Relaxed structures: ZnAl2S4

One point defect at a time was put into ZnAl2S4: Al vacancy; Zn vacancy; O interstitial. The perfect cell has 28 atoms. Its lattice was held, and the atoms relaxed.

ZnAl2S4 (Fd-3m), relaxed in r2SCAN (VASP):
{"group": "Fd-3m", "origin": 2, "cell": {"a": 10.009}, "sites": [["Al", "16c", 0, 0, 0], ["S", "32e", 0.0094, 0.0094, 0.2406], ["Zn", "8b", 0.125, 0.125, 0.625]]}

A neutral Al vacancy in ZnAl2S4 (Fd-3m), 28-atom cell, relaxed in r2SCAN (VASP):
{"group": "P2/m", "cell": {"a": 7.077, "b": 7.077, "c": 10.009, "beta": 90.0}, "sites": [["Al", "1a", 0, 0, 0], ["Al", "1f", 0, 0.5, 0.5], ["Al", "1h", 0.5, 0.5, 0.5], ["Al", "4o", 0.2525, 0.2452, 0.7501], ["S", "2m", 0.0165, 0, 0.7576], ["S", "2m", 0.4778, 0, 0.7691], ["S", "2n", 0.0225, 0.5, 0.7341], ["S", "2n", 0.4815, 0.5, 0.7425], ["S", "4o", 0.2241, 0.2441, 0.989], ["S", "4o", 0.2529, 0.2675, 0.5077], ["Zn", "2m", 0.2623, 0, 0.371], ["Zn", "2n", 0.2432, 0.5, 0.1306]]}

A neutral Al vacancy in ZnAl2S4 (Fd-3m), 28-atom cell, relaxed in PBEsol (VASP):
{"group": "P2/m", "cell": {"a": 7.054, "b": 7.054, "c": 9.976, "beta": 90.0}, "sites": [["Al", "1a", 0, 0, 0], ["Al", "1f", 0, 0.5, 0.5], ["Al", "1h", 0.5, 0.5, 0.5], ["Al", "4o", 0.2532, 0.2451, 0.7508], ["S", "2m", 0.0163, 0, 0.7576], ["S", "2m", 0.4804, 0, 0.7731], ["S", "2n", 0.0229, 0.5, 0.7349], ["S", "2n", 0.4825, 0.5, 0.7425], ["S", "4o", 0.227, 0.2431, 0.9898], ["S", "4o", 0.253, 0.2665, 0.5077], ["Zn", "2m", 0.2638, 0, 0.3702], ["Zn", "2n", 0.2432, 0.5, 0.13]]}

A neutral Al vacancy in ZnAl2S4 (Fd-3m), 28-atom cell, relaxed in LDA (CP2K):
{"group": "P2/m", "cell": {"a": 6.997, "b": 6.997, "c": 9.895, "beta": 90.0}, "sites": [["Al", "1a", 0, 0, 0], ["Al", "1f", 0, 0.5, 0.5], ["Al", "1h", 0.5, 0.5, 0.5], ["Al", "4o", 0.2555, 0.2455, 0.7526], ["S", "2m", 0.0184, 0, 0.758], ["S", "2m", 0.4843, 0, 0.7714], ["S", "2n", 0.0236, 0.5, 0.7361], ["S", "2n", 0.4845, 0.5, 0.7424], ["S", "4o", 0.2336, 0.2398, 0.9914], ["S", "4o", 0.2526, 0.2664, 0.5085], ["Zn", "2m", 0.2603, 0, 0.3714], ["Zn", "2n", 0.2419, 0.5, 0.1281]]}

A neutral Zn vacancy in ZnAl2S4 (Fd-3m), 28-atom cell, spin-polarized, relaxed in r2SCAN (VASP):
{"group": "P-4m2", "cell": {"a": 7.077, "c": 10.009}, "sites": [["Al", "4j", 0, 0.2507, 0.6283], ["Al", "4k", 0.2499, 0.5, 0.8743], ["S", "4j", 0, 0.2318, 0.3848], ["S", "4j", 0, 0.2732, 0.8648], ["S", "4k", 0.2334, 0.5, 0.6324], ["S", "4k", 0.2696, 0.5, 0.116], ["Zn", "1c", 0.5, 0.5, 0.5], ["Zn", "2g", 0, 0.5, 0.2477]]}

A neutral Zn vacancy in ZnAl2S4 (Fd-3m), 28-atom cell, spin-polarized, relaxed in PBEsol (VASP):
{"group": "P-4m2", "cell": {"a": 7.054, "c": 9.976}, "sites": [["Al", "4j", 0, 0.2504, 0.6292], ["Al", "4k", 0.247, 0.5, 0.8749], ["S", "4j", 0, 0.2328, 0.3852], ["S", "4j", 0, 0.2688, 0.8659], ["S", "4k", 0.2338, 0.5, 0.6325], ["S", "4k", 0.2696, 0.5, 0.1165], ["Zn", "1c", 0.5, 0.5, 0.5], ["Zn", "2g", 0, 0.5, 0.2476]]}

A neutral Zn vacancy in ZnAl2S4 (Fd-3m), 28-atom cell, spin-polarized, relaxed in LDA (CP2K) (doubtful):
{"group": "P-4m2", "cell": {"a": 6.997, "c": 9.895}, "sites": [["Al", "4j", 0, 0.2508, 0.6296], ["Al", "4k", 0.2458, 0.5, 0.8749], ["S", "4j", 0, 0.2335, 0.3856], ["S", "4j", 0, 0.266, 0.8659], ["S", "4k", 0.2343, 0.5, 0.6326], ["S", "4k", 0.2695, 0.5, 0.1164], ["Zn", "1c", 0.5, 0.5, 0.5], ["Zn", "2g", 0, 0.5, 0.2475]]}

A neutral O interstitial in ZnAl2S4 (Fd-3m), 28-atom cell, relaxed in r2SCAN (VASP):
29
Lattice="5.0043 0 5.0043 5.0043 0 -5.0043 0 10.0086 0" pbc="T T T"
S 3.876 6.318 -3.671
Al 6.276 6.267 -3.73
Zn 2.409 7.539 -2.404
S 1.445 1.267 -1.383
S 3.715 3.655 -1.352
Al 3.796 1.202 -1.307
Al 1.359 3.681 -1.34
S 6.331 6.356 -1.308
Al 6.246 8.726 -1.269
S 8.667 8.678 -1.331
S 6.158 1.111 -1.194
Al 8.706 6.306 -1.05
S 3.853 8.814 -1.143
O 8.57 4.493 -0.559
Zn 0.012 0.021 -0.01
Zn 4.977 5.025 0.058
S 3.887 1.113 1.098
S 1.079 3.843 1.051
S 6.169 8.842 1.15
Al 6.325 1.227 1.223
Al 8.729 3.937 1.247
S 8.705 1.405 1.288
S 6.413 3.639 1.277
S 1.372 8.666 1.329
Al 3.773 8.728 1.258
S 3.653 6.31 1.451
Zn 2.311 2.333 2.256
S 4.049 3.358 3.338
S 6.101 6.101 3.869

A neutral O interstitial in ZnAl2S4 (Fd-3m), 28-atom cell, relaxed in PBEsol (VASP):
29
Lattice="4.9882 0 4.9882 4.9882 0 -4.9882 0 9.9764 0" pbc="T T T"
Al 6.253 6.246 -3.716
S 3.858 6.298 -3.658
Zn 2.397 7.515 -2.392
S 1.438 1.264 -1.374
Al 3.785 1.2 -1.304
S 3.716 3.644 -1.344
Al 1.361 3.673 -1.335
S 6.302 6.334 -1.302
Al 6.225 8.698 -1.266
S 8.641 8.658 -1.325
S 6.141 1.108 -1.188
S 3.835 8.784 -1.141
Al 8.678 6.29 -1.05
O 8.531 4.473 -0.565
Zn 0.018 0.023 -0.012
Zn 4.963 5.009 0.064
S 1.081 3.829 1.046
S 3.874 1.112 1.096
S 6.152 8.812 1.149
Al 6.303 1.226 1.223
Al 8.704 3.916 1.243
S 8.682 1.408 1.277
S 6.387 3.629 1.273
S 1.363 8.642 1.321
Al 3.761 8.699 1.255
S 3.644 6.285 1.454
Zn 2.297 2.317 2.246
S 4.036 3.337 3.312
S 6.084 6.082 3.856

A neutral O interstitial in ZnAl2S4 (Fd-3m), 28-atom cell, relaxed in LDA (CP2K):
29
Lattice="4.9475 0 4.9475 4.9475 0 -4.9475 0 9.8949 0" pbc="T T T"
Al 6.204 6.194 -3.685
S 3.826 6.25 -3.626
Zn 2.377 7.454 -2.371
S 1.427 1.254 -1.362
Al 3.755 1.19 -1.294
Al 1.345 3.643 -1.326
S 3.683 3.616 -1.333
S 6.252 6.282 -1.29
Al 6.174 8.626 -1.255
S 8.572 8.587 -1.313
S 6.09 1.098 -1.178
S 3.804 8.712 -1.132
Al 8.607 6.242 -1.039
O 8.46 4.442 -0.556
Zn 0.02 0.021 -0.012
Zn 4.924 4.966 0.061
S 1.071 3.798 1.036
S 3.841 1.103 1.088
S 6.103 8.74 1.14
Al 6.256 1.216 1.212
Al 8.633 3.89 1.235
Al 3.732 8.626 1.245
S 8.615 1.394 1.266
S 6.337 3.601 1.262
S 1.353 8.571 1.31
S 3.617 6.232 1.441
Zn 2.274 2.3 2.228
S 3.998 3.302 3.281
S 6.034 6.033 3.824
